HfTi3S2O6 (C2/m)

HfTi3S2O6 was built from HfTi3O8 (Cmmm; itself made from TiO2 by substitution) by replacing 25% of the O by S in an ordered pattern.

Method
VASP relaxed the cell in PBE, with PBE PAW potentials (O, S, Ti_sv, Hf_pv), a 520 eV cutoff, Gaussian smearing of 0.02 eV. A copy was also relaxed with the machine-learned potential SevenNet-l3i5.

Computing times, on virtual CPUs of a shared server
Method | k-points | One run
PBE (VASP) | 5×5×4 | 4.4 min on 1 CPU
SevenNet-l3i5 | n/a | under 1 s on 1 CPU
One run is the wall time to compute the 12-atom cell from scratch, at fixed geometry with those k-points, plus any analysis of its bands, orbitals and charges, which differs between methods.

A machine-learned potential finds that this structure, once disturbed, distorts and gains at least 126 meV per atom. The formation energy's elemental references include the S8 molecule.

Structure
data_HfTi3S2O6
_symmetry_space_group_name_H-M 'C2/m'
_symmetry_Int_Tables_number 12
_cell_length_a 7.71
_cell_length_b 6.564
_cell_length_c 6.183
_cell_angle_alpha 90
_cell_angle_beta 90.22
_cell_angle_gamma 90
loop_
_atom_site_label
_atom_site_fract_x
_atom_site_fract_y
_atom_site_fract_z
S1 0.2729 0 0.2642
O1 0 0.1821 0
O2 0.6865 0 0.2548
O3 0 0.1876 0.5
Ti1 0.0632 0 0.7474
Ti2 0 0.5 0.5
Hf1 0 0.5 0

Hf has 4 O at 2.09 to 2.13 and 2 S at 2.40 Å.

Properties
Method | Band gap (eV) | Formation energy (eV/atom) | Volume per atom (Å³)
PBE | 0.29 | −2.493 | 13.04
SevenNet-l3i5 | n/a | −2.481 | 12.97

The PBE gap is so narrow that the bands may be crossed or inverted.

Stability
At 0 K, PBE finds it unstable, with imaginary vibration at the zone centre (down to 180i cm⁻¹).